Crystal record: IrPtO4 (P-421m)

The starting structure is that of IrO2 (P4_2/mnm), with 1/2 of the Ir replaced by Pt in one ordered arrangement.

Method
VASP relaxed the cell in PBE, with PBE PAW potentials (O, Ir, Pt), a 520 eV cutoff, Gaussian smearing of 0.1 eV. A copy was also relaxed with the machine-learned potential MACE-MPA-0.

Computing times, on virtual CPUs of a shared server
Method | k-points | One run
PBE (VASP) | 7×7×5 | 2.6 min on 1 CPU
MACE-MPA-0 | n/a | under 1 s on 1 CPU
One run is the wall time to compute the 12-atom cell from scratch, at fixed geometry with those k-points, plus any analysis of its bands, orbitals and charges, which differs between methods.

The density of states is a broadened average over interpolated bands, and can be 20% or more from the value at the Fermi level itself.

Structure
The crystal is tetragonal (P-421m). Its primitive cell in POSCAR format:
IrPtO4
1.0
4.571 0 0
0 4.571 0
0 0 6.3953
O Ir Pt
8 2 2
Direct
0.1941 0.6941 0.6222
0.3106 0.1894 0.8733
0.8059 0.3059 0.6222
0.6894 0.8106 0.8733
0.1894 0.6894 0.1267
0.3059 0.1941 0.3778
0.8106 0.3106 0.1267
0.6941 0.8059 0.3778
0.5 0 0.6247
0 0.5 0.3753
0 0.5 0.8739
0.5 0 0.1261

Stability
At 0 K, PBE finds it unstable, with imaginary vibration at the zone centre (down to 124i cm⁻¹).

Properties
Method | Formation energy (eV/atom) | Volume per atom (Å³) | Density of states within 0.4 eV of E_F (states/eV per atom) | Highest phonon at Γ (cm⁻¹)
PBE | −0.622 | 11.14 | 0.55 | 728
MACE-MPA-0 | −0.773 | 11.18 | n/a | 631

It has no band gap in PBE, and the states at the Fermi level are mainly Ir d and O p.